Trigonal Li3CoF6 from first principles

This crystal was derived from Li3VF6 (R-3) by replacing V by Co. The last PBE run on this cell left a force of 0.08 eV/Å, so it isn't at rest in the electronic state that this run found.

How was it computed?
We optimised the atoms and lattice with plane-wave PBE in VASP, keeping the symmetry. For comparison we relaxed it with the machine-learned potential PET-OMat-S.

Computing times, on virtual CPUs of a shared server
Method | k-points | One run
PBE (VASP) | 5×5×5 | 4.1 min on 8 CPUs
PET-OMat-S | n/a | under 1 s on 1 CPU
One run is the wall time to compute the 20-atom cell from scratch, at fixed geometry with those k-points, plus any analysis of its bands, orbitals and charges, which differs between methods.

The density of states is a broadened average over interpolated bands, and can be 20% or more from the value at the Fermi level itself. The orbitals' densities at the program's own Fermi level add up to more than the PBE density of states. Two such values in three are over 10% too low, and some by half. PBE often misses the gap of magnetic compounds like this one. The spins were started parallel, and another order may lie lower.

What does the calculation predict?
Property | PBE | PET-OMat-S
Formation energy (eV/atom) | −2.501 | n/a
Spin moment per atom (μB) | 0.20 | n/a
Volume per atom (Å³) | 10.38 | 10.25
Bulk modulus (GPa) | n/a | 51
Density of states within 0.4 eV of E_F (states/eV per atom) | 0.43 | n/a

It has no band gap in PBE, and the states at the Fermi level are mainly Co d. Local-orbital revPBE in the program SIESTA disagrees on the spin moment per atom, giving 0.40 μB.

What is known of its stability?
At 0 K, PET-OMat-S finds no imaginary vibration at the zone centre.

Where are the atoms?
The crystal is trigonal, R-3 (No. 148, hexagonal axes), with a = 8.536 Å, c = 9.874 Å. Its sites are Li 18f (0.3999, 0.1073, 0.041); F 18f (0.2042, 0.1836, 0.103), 18f (0.0236, 0.1823, 0.385); Co 3b (0, 0, 1/2), 3a (0, 0, 0).